Relaxed structures: Nb4CN3

In Nb4CN3, every Nb atom was replaced by V or Ta. Each began in the structure of Nb4CN3, and the atoms and the lattice relaxed within its symmetry.

Nb4CN3 (Cmmm), relaxed in LAK (VASP):
{"group": "Cmmm", "cell": {"a": 6.339, "b": 8.947, "c": 3.164}, "sites": [["C", "2d", 0, 0, 0.5], ["N", "2c", 0, 0.5, 0.5], ["N", "4e", 0.25, 0.25, 0], ["Nb", "4g", 0.235, 0, 0], ["Nb", "4j", 0, 0.2395, 0.5]]}

V4CN3 (Cmmm), relaxed in PBEsol (Quantum ESPRESSO):
{"group": "Cmmm", "cell": {"a": 5.773, "b": 8.177, "c": 2.89}, "sites": [["C", "2d", 0, 0, 0.5], ["N", "2c", 0, 0.5, 0.5], ["N", "4e", 0.25, 0.25, 0], ["V", "4g", 0.2424, 0, 0], ["V", "4j", 0, 0.2435, 0.5]]}

V4CN3 (Cmmm), relaxed in LAK (VASP):
{"group": "Cmmm", "cell": {"a": 5.876, "b": 8.319, "c": 2.934}, "sites": [["C", "2d", 0, 0, 0.5], ["N", "2c", 0, 0.5, 0.5], ["N", "4e", 0.25, 0.25, 0], ["V", "4g", 0.2378, 0, 0], ["V", "4j", 0, 0.2405, 0.5]]}

Ta4CN3 (Cmmm), unstable to distortion according to a learned potential, relaxed in PBEsol (Quantum ESPRESSO):
{"group": "Cmmm", "cell": {"a": 6.226, "b": 8.793, "c": 3.105}, "sites": [["C", "2d", 0, 0, 0.5], ["N", "2c", 0, 0.5, 0.5], ["N", "4e", 0.25, 0.25, 0], ["Ta", "4g", 0.2391, 0, 0], ["Ta", "4j", 0, 0.2437, 0.5]]}

Ta4CN3 (Cmmm), unstable to distortion according to a learned potential, relaxed in LAK (VASP):
{"group": "Cmmm", "cell": {"a": 6.319, "b": 8.92, "c": 3.159}, "sites": [["C", "2d", 0, 0, 0.5], ["N", "2c", 0, 0.5, 0.5], ["N", "4e", 0.25, 0.25, 0], ["Ta", "4g", 0.2329, 0, 0], ["Ta", "4j", 0, 0.2392, 0.5]]}

V4CN3 (Cmmm), held on the lattice of Nb4CN3, relaxed in PBEsol (Quantum ESPRESSO):
{"group": "Cmmm", "cell": {"a": 6.231, "b": 8.8, "c": 3.107}, "sites": [["C", "2d", 0, 0, 0.5], ["N", "2c", 0, 0.5, 0.5], ["N", "4e", 0.25, 0.25, 0], ["V", "4g", 0.2325, 0, 0], ["V", "4j", 0, 0.2329, 0.5]]}

V4CN3 (Cmmm), held on the lattice of Nb4CN3, relaxed in LAK (VASP):
{"group": "Cmmm", "cell": {"a": 6.338, "b": 8.948, "c": 3.165}, "sites": [["C", "2d", 0, 0, 0.5], ["N", "2c", 0, 0.5, 0.5], ["N", "4e", 0.25, 0.25, 0], ["V", "4g", 0.2307, 0, 0], ["V", "4j", 0, 0.231, 0.5]]}
